Relaxed structures: SrNi2As2

Films of SrNi2As2 with (101) faces were cut to different thicknesses. Each has the bulk's composition, and bare surfaces. Indices refer to the conventional cell of the ordered crystal (I4/mmm). The in-plane lattice was held at the bulk's, and all atoms relaxed.

The (101) surface of SrNi2As2 (I4/mmm), 3.8 Å film, relaxed in PBEsol (GPAW):
5
Lattice="5.8505 -0.0006 0 -1.4503 3.8564 0 0 0 15.7615" pbc="T T F"
As 4.502 1.693 6.395
Ni 3.186 3.399 7.134
Sr 1.45 0.545 7.881
Ni 4.114 1.547 8.628
As 2.798 3.253 9.367

The (101) surface of SrNi2As2 (I4/mmm), 7.6 Å film, relaxed in PBEsol (GPAW):
10
Lattice="5.8505 -0.0006 0 -1.4503 3.8564 0 0 0 19.5755" pbc="T T F"
As 4.253 1.6 6.419
Ni 2.994 3.327 7.226
Sr 1.366 0.514 7.562
Ni 4.129 1.553 8.728
As 2.74 3.231 9.508
As 0.159 2.261 10.068
Ni 0.22 0.083 10.848
Sr 2.984 1.122 12.014
Ni -0.095 2.165 12.35
As 0.096 0.036 13.156

The (101) surface of SrNi2As2 (I4/mmm), 11.4 Å film, relaxed in PBEsol (GPAW):
15
Lattice="5.8505 -0.0006 0 -1.4503 3.8564 0 0 0 23.3894" pbc="T T F"
As 4.387 1.65 6.375
Ni 3.092 3.364 7.146
Sr 1.452 0.546 7.595
Ni 4.253 1.6 8.697
As 2.729 3.227 9.386
As 0.165 2.263 10.168
Ni 0.07 0.026 10.897
Sr 2.9 1.091 11.695
Ni -0.121 2.155 12.492
As 4.184 3.775 13.221
As 1.621 2.81 14.004
Ni 1.546 0.582 14.693
Sr 4.348 1.635 15.795
Ni 1.257 2.674 16.243
As 1.413 0.531 17.014
